Tetragonal Mn2V3Pt2Ni3 from first principles

Mn2V3Pt2Ni3 was built from Mn2Fe3Co2Ni3 (P4/mmm; itself made from NiFe by substitution) by replacing Co by Pt, then replacing Fe by V.

Method
Our DFT code relaxed the cell in PBEsol, with our DFT code's soft PAW datasets, plane waves to 420 eV, Gaussian smearing of 0.1 eV. That geometry also served for v2-sregTM (VASP). A copy was also relaxed with the machine-learned potential PET-OMat-S.

Computing times, on virtual CPUs of a shared AMD EPYC server
Method | k-points | One run
PBEsol (our DFT code) | 13×13×2 | 74 s on 1 CPU
v2-sregTM (VASP) | 13×13×2 | not given
r2SCAN (our DFT code) | 13×13×2 | 89 s on 1 CPU
PET-OMat-S | n/a | under 1 s on 1 CPU
PBEsol+DMFT (w2dynamics) | 14×14×2 | not given
One run is the wall time to compute the 10-atom cell from scratch, at fixed geometry with those k-points, plus any analysis of its bands, orbitals and charges, which differs between methods. DMFT's k-points and times are for primitive cells, which can have fewer atoms, and one run covers its bands and all the iterations of its loop.

The formation energy's elemental references include antiferromagnetic fcc Mn. v2-sregTM is a simplified and regularised form of Tao and Mo's meta-GGA. Bulk Mn2V3Pt2Ni3 was computed with one antiparallel order, which can lower its symmetry. At its relaxed geometry under PBEsol, the parallel order ends within 15 meV per magnetic atom, so the true order is left open.

Structure
The crystal is tetragonal (P4/mmm). Its primitive cell in extended XYZ format, in Å:
10
Lattice="2.629 0 0 0 2.629 0 0 0 18.0496" pbc="T T T"
Mn 0 0 14.645
Mn 0 0 3.405
V 0 0 10.768
V 0 0 0
V 0 0 7.281
Pt 1.315 1.315 12.687
Pt 1.315 1.315 5.363
Ni 1.315 1.315 16.334
Ni 1.315 1.315 1.715
Ni 1.315 1.315 9.025

Properties
Property | PBEsol | PET-OMat-S | v2-sregTM
Formation energy (eV/atom) | −0.193 | −0.224 | n/a
Spin moment per atom (μB) | 0.72 | n/a | 0.77
Volume per atom (Å³) | 12.48 | 12.89 | n/a
Bulk modulus (GPa) | 191 | 182 | n/a

It has no band gap in PBEsol, and the states at the Fermi level are mainly V d, Mn d and Ni d. The hybrid HSE06 in our DFT code has no result, as its electronic state failed the program's own checks. Dynamical mean-field theory (PBEsol+DMFT in w2dynamics; U = 6 eV and J = 0.76 eV on Mn d; U = 8.5 eV and J = 0.93 eV on Ni d; U = 4.9 eV and J = 0.64 eV on V d) describes the paramagnet at 600 K. Such results depend on U and J. The paramagnet is a bad metal, in which d electrons of Mn scatter too strongly to form quasiparticles, so it has no mass enhancement. It has unscreened d moments of up to 3.4 μB.

Stability
At 0 K, PBEsol finds no imaginary vibration at the zone centre.